Mo3W3Si2 (R-3)

This crystal was modelled from Mo3Si (Pm-3n) by making a 2 + 2 superlattice of Mo and W (111) planes.

The DFT code relaxed the cell in r2SCAN, with the DFT code's soft PAW datasets, plane waves to 500 eV, Gaussian smearing of 0.1 eV. A copy was also relaxed with the hybrid HSE06, PBEsol and the machine-learned potential PET-OMat-S.

Computing times, on virtual CPUs of a shared AMD EPYC server
Method | k-points | One run
r2SCAN | 7×7×7 | 2.2 min on 1 CPU
PBEsol | 7×7×7 | 81 s on 1 CPU
r2SCAN+D3(BJ)-ATM+SOC | 7×7×7 | 2.8 min on 4 CPUs
HSE06 | 7×7×7 | 3.3 min on 16 CPUs
PET-OMat-S | n/a | under 1 s on 1 CPU
One run is the wall time to compute the 16-atom cell from scratch, at fixed geometry with those k-points, plus any analysis of its bands, orbitals and charges, which differs between methods.

HSE06 tends to make a metal's bands too wide and its moments too large, so a GGA is often nearer to measurement. The density of states is a broadened average over interpolated bands, and can be 20% or more from the value at the Fermi level itself.

{"space_group": "R-3 (No. 148, hexagonal axes)", "abc_angstrom": [6.927, 6.927, 16.98], "angles": [90, 90, 120], "sites": [["Si", "3a", 0, 0, 0], ["Si", "3b", 0, 0, 0.5], ["Si", "6c", 0, 0, 0.2493], ["W", "18f", 0.2483, 0.2503, 0.1249], ["Mo", "18f", 0.0816, 0.4169, 0.0415]]}

Property | r2SCAN | HSE06 | PBEsol | PET-OMat-S
Formation energy (eV/atom) | −0.196 | −0.195 | −0.243 | −0.190
Volume per atom (Å³) | 14.70 | 14.55 | 14.53 | 14.96
Bulk modulus (GPa) | n/a | n/a | 281 | 263
Density of states within 0.4 eV of E_F (states/eV per atom) | 0.43 | 0.37 | 0.45 | n/a
Shear modulus (GPa) | n/a | n/a | 145 | 144
Debye temperature from elasticity (K) | n/a | n/a | 457 | 458

It has no band gap in r2SCAN, and the states at the Fermi level are mainly Mo d and W d. It has none in HSE06 either.

At 0 K, PBEsol finds no imaginary vibration at the zone centre.